Relaxed structures: NaLiNb2Br12

Sheets with different numbers of (001) layers were taken from layered NaLiNb2Br12, stacked as in the bulk. Indices refer to the conventional cell of the ordered crystal (Pc). Each sheet stands free in vacuum, and its atoms and in-plane lattice relaxed.

A sheet of NaLiNb2Br12 (Pc), 1 layer, relaxed in PBE+D3(BJ):
16
Lattice="7.0882 0.0052 0 0.0048 6.5408 0 0 0 22.7227" pbc="T T F"
Br 0.392 3.916 6.46
Br 6.2 0.456 8.143
Br 2.567 6.13 8.32
Nb 0.425 4.962 8.67
Br 5.319 3.777 9.282
Br 1.77 2.955 9.674
Na 6.501 1.877 11.17
Br 0.428 5.721 11.257
Br 3.836 0.439 11.655
Li 2.634 4.453 11.837
Br 4.806 3.518 13.046
Br 1.422 2.613 13.34
Nb 3.638 1.403 14.086
Br 5.818 0.41 14.629
Br 2.293 5.978 14.7
Br 3.459 2.554 16.252

A sheet of NaLiNb2Br12 (Pc), 2 layers, relaxed in PBE+D3(BJ):
32
Lattice="7.0926 0.0049 0 0.0045 6.5467 0 0 0 32.5961" pbc="T T F"
Br 0.319 3.945 6.446
Br 6.185 0.468 8.171
Br 2.548 6.131 8.28
Nb 0.409 4.968 8.665
Br 5.305 3.795 9.305
Br 1.758 2.951 9.623
Na 6.509 1.86 11.147
Br 0.459 5.715 11.253
Br 3.873 0.428 11.621
Li 2.686 4.461 11.79
Br 4.83 3.524 13.041
Br 1.453 2.594 13.265
Nb 3.653 1.398 14.054
Br 5.847 0.454 14.616
Br 2.338 5.963 14.677
Br 3.41 2.538 16.21
Br 6.874 3.788 16.386
Br 0.902 0.323 18.073
Br 4.558 5.94 18.155
Nb 6.712 4.824 18.589
Br 1.811 3.666 19.288
Br 5.363 2.791 19.526
Na 0.572 1.708 21.078
Br 6.613 5.587 21.163
Br 3.215 0.304 21.529
Li 4.396 4.302 21.691
Br 2.247 3.378 22.971
Br 5.627 2.471 23.203
Nb 3.423 1.256 23.972
Br 1.244 0.263 24.515
Br 4.78 5.832 24.565
Br 3.632 2.38 26.149
